Relaxed structures: Pt5In

The outermost plane of Pt on both faces of a (010) film of Pt5In was replaced by Ni, Cu or Ag. The film has 12 atoms in its cell. They relaxed, at the in-plane lattice that an earlier step gave it.

A (010) film of Pt5In, about 12 Å thick, relaxed in PBEsol:
12
Lattice="3.9448 0 0 0 3.993 0 0 0 22.9957" pbc="T T F"
Pt 0 0 6.586
Pt 1.972 1.997 6.612
In 1.972 0 8.511
Pt 0 1.997 8.525
Pt 0 0 10.55
Pt 1.972 1.997 10.481
Pt 0 1.997 12.446
Pt 1.972 0 12.515
Pt 0 0 14.471
In 1.972 1.997 14.484
Pt 1.972 0 16.384
Pt 0 1.997 16.409

A (010) film of Pt5In, about 12 Å thick, relaxed in r2SCAN:
12
Lattice="3.9448 0 0 0 3.993 0 0 0 22.9957" pbc="T T F"
Pt 0 0 6.521
Pt 1.972 1.997 6.551
In 1.972 0 8.474
Pt 0 1.997 8.486
Pt 0 0 10.54
Pt 1.972 1.997 10.458
Pt 1.972 0 12.537
Pt 0 1.997 12.456
Pt 0 0 14.509
In 1.972 1.997 14.522
Pt 1.972 0 16.444
Pt 0 1.997 16.475

A (010) film of Pt5In, about 12 Å thick, with Ni for the outermost Pt, spin-polarized, relaxed in PBEsol:
12
Lattice="3.9448 0 0 0 3.993 0 0 0 22.8239" pbc="T T F"
Ni 0 0 6.754
Ni 1.972 1.997 6.755
Pt 0 1.997 8.352
In 1.972 0 8.456
Pt 0 0 10.446
Pt 1.972 1.997 10.404
Pt 1.972 0 12.419
Pt 0 1.997 12.378
In 1.972 1.997 14.367
Pt 0 0 14.472
Ni 1.972 0 16.069
Ni 0 1.997 16.07

A (010) film of Pt5In, about 12 Å thick, with Ni for the outermost Pt, spin-polarized, relaxed in r2SCAN (doubtful):
12
Lattice="3.9448 0 0 0 3.993 0 0 0 22.8239" pbc="T T F"
Ni 0 0 6.675
Ni 1.972 1.997 6.673
Pt 0 1.997 8.273
In 1.972 0 8.454
Pt 0 0 10.428
Pt 1.972 1.997 10.387
Pt 1.972 0 12.437
Pt 0 1.997 12.396
In 1.972 1.997 14.37
Pt 0 0 14.551
Ni 0 1.997 16.149
Ni 1.972 0 16.151

A (010) film of Pt5In, about 12 Å thick, with Cu for the outermost Pt, relaxed in PBEsol:
12
Lattice="3.9448 0 0 0 3.993 0 0 0 22.8239" pbc="T T F"
Cu 0 0 6.684
Cu 1.972 1.997 6.683
Pt 0 1.997 8.302
In 1.972 0 8.51
Pt 0 0 10.447
Pt 1.972 1.997 10.405
Pt 1.972 0 12.419
Pt 0 1.997 12.377
In 1.972 1.997 14.314
Pt 0 0 14.522
Cu 1.972 0 16.141
Cu 0 1.997 16.14

A (010) film of Pt5In, about 12 Å thick, with Cu for the outermost Pt, relaxed in r2SCAN:
12
Lattice="3.9448 0 0 0 3.993 0 0 0 22.8239" pbc="T T F"
Cu 0 0 6.614
Cu 1.972 1.997 6.612
Pt 0 1.997 8.232
In 1.972 0 8.487
Pt 0 0 10.434
Pt 1.972 1.997 10.384
Pt 1.972 0 12.44
Pt 0 1.997 12.39
In 1.972 1.997 14.337
Pt 0 0 14.592
Cu 1.972 0 16.212
Cu 0 1.997 16.21

A (010) film of Pt5In, about 12 Å thick, with Ag for the outermost Pt, relaxed in PBEsol:
12
Lattice="3.9448 0 0 0 3.993 0 0 0 22.8239" pbc="T T F"
Ag 0 0 6.337
Ag 1.972 1.997 6.34
Pt 0 1.997 8.366
In 1.972 0 8.478
Pt 0 0 10.448
Pt 1.972 1.997 10.409
Pt 1.972 0 12.415
Pt 0 1.997 12.376
In 1.972 1.997 14.346
Pt 0 0 14.458
Ag 1.972 0 16.484
Ag 0 1.997 16.487

A (010) film of Pt5In, about 12 Å thick, with Ag for the outermost Pt, relaxed in r2SCAN:
12
Lattice="3.9448 0 0 0 3.993 0 0 0 22.8239" pbc="T T F"
Ag 0 0 6.239
Ag 1.972 1.997 6.238
Pt 0 1.997 8.296
In 1.972 0 8.46
Pt 0 0 10.434
Pt 1.972 1.997 10.388
Pt 1.972 0 12.436
Pt 0 1.997 12.39
In 1.972 1.997 14.364
Pt 0 0 14.528
Ag 1.972 0 16.586
Ag 0 1.997 16.585
